SrMgSCl2 (P2/m)

SrMgSCl2 was derived from Ca2SCl2 (R-3m) by replacing 50% of the Ca by Sr in an ordered pattern, then replacing Ca by Mg.

Structure relaxed by r2SCAN+rVV10 in our DFT code. Also run on that structure: the hybrid HSE06 (VASP) and TASK (VASP). Relaxed separately: rVV10 (our DFT code).

Computing times, on virtual CPUs of a shared AMD EPYC server
Method | k-points | One run
r2SCAN+rVV10 (our DFT code) | 6×3×3 | 39 s on 1 CPU
r2SCAN+rVV10 (VASP) | 6×3×3 | not given
rVV10 (our DFT code) | 6×3×3 | 27 s on 1 CPU
r2SCAN (GPAW) | 6×3×3 | not given
TASK (VASP) | 6×3×3 | not given
SOGGA11-X (VASP) | 3×2×2 | not given
HSE06 (VASP) | 4×2×2 | not given
One run is the wall time to compute the 10-atom cell from scratch, at fixed geometry with those k-points, plus any analysis of its bands, orbitals and charges, which differs between methods. Semilocal runs correct the energies, forces and stresses of HSE06 (VASP) for a coarse k-mesh, and a single run's time leaves them out.

The formation energy's elemental references include the S8 molecule. TASK is a meta-GGA for band gaps, whose exchange depends strongly on the kinetic energy density, with LDA correlation. The HSE06 k-mesh is coarse, which can put its gap about 0.05 eV off.

Monoclinic, P2/m (No. 10), with a = 7.034 Å, b = 3.938 Å, c = 9.317 Å, β = 108.6°
S 1a (0, 0, 0), 1e (1/2, 1/2, 0)
Cl 2m (0.247, 0, 0.646), 2n (0.339, 1/2, 0.317)
Sr 2n (0.083, 1/2, 0.793)
Mg 2m (0.399, 0, 0.163)

Sr has 3 Cl at 2.81 to 2.85 and 3 S at 2.94 to 2.95 Å; Mg has 3 Cl at 2.55 to 2.56 and 3 S at 2.71 to 2.73 Å.

At 0 K, rVV10 finds no imaginary vibration at the zone centre.

Property | Method and value
Band gap (eV) | r2SCAN+rVV10 gives 3.64, HSE06 gives 4.17, rVV10 gives 2.89, TASK gives 5.08
Formation energy (eV/atom) | r2SCAN+rVV10 gives −2.305, rVV10 gives −2.156
Volume per atom (Å³) | r2SCAN+rVV10 gives 24.46, rVV10 gives 24.76
Bulk modulus (GPa) | rVV10 gives 28
Harmonic-mean electron mass (m_e) | r2SCAN+rVV10 gives 0.405, HSE06 gives 0.360, rVV10 gives 0.337
Harmonic-mean hole mass (m_e) | HSE06 gives 0.95
Shear modulus (GPa) | rVV10 gives 9
Highest TO phonon at Γ (cm⁻¹) | rVV10 gives 295

In r2SCAN+rVV10 the gap is direct; the valence edge is mainly S p; the conduction edge is mainly Sr d and Mg s.